Crystal record: IrCoSi4 (R-3m)

This crystal was derived from RuCoSi4 (R-3m; itself made from CoSi2 by substitution) by replacing Ru by Ir.

VASP relaxed the cell in PBEsol, with PBE PAW potentials (Si, Co, Ir), a 450 eV cutoff, Gaussian smearing of 0.1 eV. A copy was also relaxed with the machine-learned potential PET-OMat-S.

Computing times, on virtual CPUs of a shared server
Method | k-points | One run
PBEsol (VASP) | 11×11×11 | 3.1 min on 1 CPU
LAK (VASP) | 11×11×11 | 9.2 min on 2 CPUs
PET-OMat-S | n/a | under 1 s on 1 CPU
One run is the wall time to compute the 6-atom cell from scratch, at fixed geometry with those k-points, plus any analysis of its bands, orbitals and charges, which differs between methods.

The density of states is a broadened average over interpolated bands, and can be 20% or more from the value at the Fermi level itself. The properties listed below are for a state with no moment on Co.

The crystal is trigonal (R-3m). Its primitive cell in POSCAR format:
IrCoSi4
1.0
-3.8529 0 0
1.9264 -3.3367 0
1.9264 1.1122 6.4627
Si Co Ir
4 1 1
Direct
0.7671 0.3835 0.1506
0.2584 0.1292 0.3876
0.7416 0.8708 0.6124
0.2329 0.6165 0.8494
0 0.5 0.5
0 0 0

At 0 K, PET-OMat-S finds no imaginary vibration in a supercell of 24 atoms.

Formation energy (eV/atom): PBEsol gives −0.553, PET-OMat-S gives −0.452
Volume per atom (Å³): PBEsol gives 13.85, PET-OMat-S gives 14.26
Bulk modulus (GPa): PET-OMat-S gives 167
Density of states at E_F (states/eV per atom): PBEsol gives 0.34

It has no band gap in PBEsol, and the states at the Fermi level are mainly Co d, Si p and Ir d.